Relaxed structures: ZrTiN2

In ZrTiN2, every Zr atom was replaced by Si or Hf. Each began in the structure of ZrTiN2, and the atoms and the lattice relaxed within its symmetry.

ZrTiN2 (R-3m), relaxed in r2SCAN (VASP):
{"group": "R-3m", "cell": {"a": 3.132, "c": 15.279}, "sites": [["N", "6c", 0, 0, 0.2554], ["Ti", "3a", 0, 0, 0], ["Zr", "3b", 0, 0, 0.5]]}

SiTiN2 (R-3m), relaxed in r2SCAN (VASP):
{"group": "R-3m", "cell": {"a": 2.763, "c": 15.521}, "sites": [["N", "6c", 0, 0, 0.2323], ["Si", "3b", 0, 0, 0.5], ["Ti", "3a", 0, 0, 0]]}

SiTiN2 (R-3m), relaxed in PBEsol (VASP):
{"group": "R-3m", "cell": {"a": 2.758, "c": 15.379}, "sites": [["N", "6c", 0, 0, 0.2335], ["Si", "3b", 0, 0, 0.5], ["Ti", "3a", 0, 0, 0]]}
